W2Te3Se3 (P-1)

W2Te3Se3 was built from NbTe3 (Cmcm) by replacing Nb by W, then replacing 50% of the Te by Se in an ordered pattern.

How was it computed?
Our DFT code relaxed the cell in r2SCAN+rVV10, with our DFT code's soft PAW datasets, plane waves to 500 eV, Gaussian smearing of 0.1 eV. A copy was also relaxed with rVV10 (our DFT code).

Computing times, on virtual CPUs of a shared AMD EPYC server
Method | k-points | One run
r2SCAN+rVV10 (our DFT code) | 5×5×5 | 1.7 min on 4 CPUs
r2SCAN+rVV10 (VASP) | 5×5×5 | not given
rVV10 (our DFT code) | 5×5×5 | 2.2 min on 2 CPUs
mBEEF (VASP) | 5×5×5 | not given
r2SCAN (our DFT code) | 5×5×5 | 87 s on 2 CPUs
HSE06 (our DFT code) | 5×5×5 | 98 s on 16 CPUs
One run is the wall time to compute the 16-atom cell from scratch, at fixed geometry with those k-points, plus any analysis of its bands, orbitals and charges, which differs between methods.

Where are the atoms?
The crystal is triclinic (P-1). Its primitive cell in POSCAR format:
W2Te3Se3
1.0
-0.0297 -1.6995 6.7646
-0.0036 6.8531 0.0145
-8.1189 -3.4223 0.0316
W Se Te
4 6 6
Direct
0.4671 0.9977 0.7514
0.4646 0.4863 0.7494
0.5329 0.0023 0.2486
0.5354 0.5137 0.2506
0.1829 0.1669 0.7483
0.8171 0.8331 0.2517
0.3261 0.7971 0.4361
0.6739 0.2029 0.5639
0.6695 0.8782 0.931
0.3305 0.1218 0.069
0.1507 0.6726 0.7557
0.8493 0.3274 0.2443
0.2927 0.2917 0.4342
0.7073 0.7083 0.5658
0.7108 0.3933 0.9331
0.2892 0.6067 0.0669

What is known of its stability?
Its r2SCAN+rVV10 energy of mixing from WTe3 and WSe3 in the Cmcm structure is +22 meV/atom.

What does the calculation predict?
Property | r2SCAN+rVV10 | rVV10
Formation energy (eV/atom) | −0.097 | −0.009
Volume per atom (Å³) | 23.54 | 24.57

It has no band gap in r2SCAN+rVV10. It has none in HSE06 either.